Relaxed structures: KNiF3

Biaxial strain was applied to KNiF3 in the (001) plane. Positive strain is tensile. The atoms and the rest of the lattice relaxed, so that the only stress is the imposed one.

KNiF3 (Pm-3m), spin-polarized, not the ground state, relaxed in PBE (Quantum ESPRESSO):
{"group": "Pm-3m", "cell": {"a": 4.07}, "sites": [["F", "3c", 0, 0.5, 0.5], ["K", "1a", 0, 0, 0], ["Ni", "1b", 0.5, 0.5, 0.5]]}

KNiF3 (Pm-3m), spin-polarized, not the ground state, relaxed in LDA+U (VASP):
{"group": "Pm-3m", "cell": {"a": 3.888}, "sites": [["F", "3c", 0, 0.5, 0.5], ["K", "1a", 0, 0, 0], ["Ni", "1b", 0.5, 0.5, 0.5]]}

KNiF3 (Pm-3m), spin-polarized, not the ground state, relaxed in PBEsol+U (SIESTA):
{"group": "Pm-3m", "cell": {"a": 4.003}, "sites": [["F", "3c", 0, 0.5, 0.5], ["K", "1a", 0, 0, 0], ["Ni", "1b", 0.5, 0.5, 0.5]]}

KNiF3 (Pm-3m), -0.75% biaxial strain in the (001) plane, spin-polarized, not the ground state, relaxed in PBE (Quantum ESPRESSO):
{"group": "P4/mmm", "cell": {"a": 4.039, "c": 4.09}, "sites": [["F", "1c", 0.5, 0.5, 0], ["F", "2e", 0, 0.5, 0.5], ["K", "1a", 0, 0, 0], ["Ni", "1d", 0.5, 0.5, 0.5]]}

KNiF3 (Pm-3m), -0.75% biaxial strain in the (001) plane, spin-polarized, not the ground state, relaxed in r2SCAN (VASP):
{"group": "P4/mmm", "cell": {"a": 3.978, "c": 4.026}, "sites": [["F", "1c", 0.5, 0.5, 0], ["F", "2e", 0, 0.5, 0.5], ["K", "1a", 0, 0, 0], ["Ni", "1d", 0.5, 0.5, 0.5]]}

KNiF3 (Pm-3m), -0.75% biaxial strain in the (001) plane, spin-polarized, not the ground state, relaxed in PBEsol+U (SIESTA):
{"group": "P4/mmm", "cell": {"a": 3.973, "c": 4.018}, "sites": [["F", "1c", 0.5, 0.5, 0], ["F", "2e", 0, 0.5, 0.5], ["K", "1a", 0, 0, 0], ["Ni", "1d", 0.5, 0.5, 0.5]]}

KNiF3 (Pm-3m), +0.75% biaxial strain in the (001) plane, spin-polarized, not the ground state, relaxed in PBE (Quantum ESPRESSO):
{"group": "P4/mmm", "cell": {"a": 4.1, "c": 4.051}, "sites": [["F", "1c", 0.5, 0.5, 0], ["F", "2e", 0, 0.5, 0.5], ["K", "1a", 0, 0, 0], ["Ni", "1d", 0.5, 0.5, 0.5]]}

KNiF3 (Pm-3m), +0.75% biaxial strain in the (001) plane, spin-polarized, not the ground state, relaxed in r2SCAN (VASP):
{"group": "P4/mmm", "cell": {"a": 4.038, "c": 3.991}, "sites": [["F", "1c", 0.5, 0.5, 0], ["F", "2e", 0, 0.5, 0.5], ["K", "1a", 0, 0, 0], ["Ni", "1d", 0.5, 0.5, 0.5]]}

KNiF3 (Pm-3m), +0.75% biaxial strain in the (001) plane, spin-polarized, not the ground state, relaxed in PBEsol+U (SIESTA):
{"group": "P4/mmm", "cell": {"a": 4.033, "c": 3.984}, "sites": [["F", "1c", 0.5, 0.5, 0], ["F", "2e", 0, 0.5, 0.5], ["K", "1a", 0, 0, 0], ["Ni", "1d", 0.5, 0.5, 0.5]]}

KNiF3 (Pm-3m), +1.5% biaxial strain in the (001) plane, spin-polarized, not the ground state, relaxed in PBE (Quantum ESPRESSO):
{"group": "P4/mmm", "cell": {"a": 4.131, "c": 4.033}, "sites": [["F", "1c", 0.5, 0.5, 0], ["F", "2e", 0, 0.5, 0.5], ["K", "1a", 0, 0, 0], ["Ni", "1d", 0.5, 0.5, 0.5]]}

KNiF3 (Pm-3m), +1.5% biaxial strain in the (001) plane, spin-polarized, not the ground state, relaxed in LDA+U (VASP):
{"group": "P4/mmm", "cell": {"a": 3.947, "c": 3.855}, "sites": [["F", "1c", 0.5, 0.5, 0], ["F", "2e", 0, 0.5, 0.5], ["K", "1a", 0, 0, 0], ["Ni", "1d", 0.5, 0.5, 0.5]]}

KNiF3 (Pm-3m), +1.5% biaxial strain in the (001) plane, spin-polarized, not the ground state, relaxed in r2SCAN (VASP):
{"group": "P4/mmm", "cell": {"a": 4.068, "c": 3.974}, "sites": [["F", "1c", 0.5, 0.5, 0], ["F", "2e", 0, 0.5, 0.5], ["K", "1a", 0, 0, 0], ["Ni", "1d", 0.5, 0.5, 0.5]]}

KNiF3 (Pm-3m), +1.5% biaxial strain in the (001) plane, spin-polarized, not the ground state, relaxed in PBEsol+U (SIESTA):
{"group": "P4/mmm", "cell": {"a": 4.063, "c": 3.968}, "sites": [["F", "1c", 0.5, 0.5, 0], ["F", "2e", 0, 0.5, 0.5], ["K", "1a", 0, 0, 0], ["Ni", "1d", 0.5, 0.5, 0.5]]}

KNiF3 (Pm-3m), +1.5% biaxial strain in the (001) plane, other dimensions held, spin-polarized, not the ground state, relaxed in PBE (Quantum ESPRESSO):
{"group": "P4/mmm", "cell": {"a": 4.131, "c": 4.07}, "sites": [["F", "1c", 0.5, 0.5, 0], ["F", "2e", 0, 0.5, 0.5], ["K", "1a", 0, 0, 0], ["Ni", "1d", 0.5, 0.5, 0.5]]}

KNiF3 (Pm-3m), +1.5% biaxial strain in the (001) plane, other dimensions held, spin-polarized, not the ground state, relaxed in r2SCAN (VASP):
{"group": "P4/mmm", "cell": {"a": 4.068, "c": 4.008}, "sites": [["F", "1c", 0.5, 0.5, 0], ["F", "2e", 0, 0.5, 0.5], ["K", "1a", 0, 0, 0], ["Ni", "1d", 0.5, 0.5, 0.5]]}

KNiF3 (Pm-3m), +1.5% biaxial strain in the (001) plane, other dimensions held, spin-polarized, not the ground state, relaxed in PBEsol+U (SIESTA):
{"group": "P4/mmm", "cell": {"a": 4.063, "c": 4.003}, "sites": [["F", "1c", 0.5, 0.5, 0], ["F", "2e", 0, 0.5, 0.5], ["K", "1a", 0, 0, 0], ["Ni", "1d", 0.5, 0.5, 0.5]]}
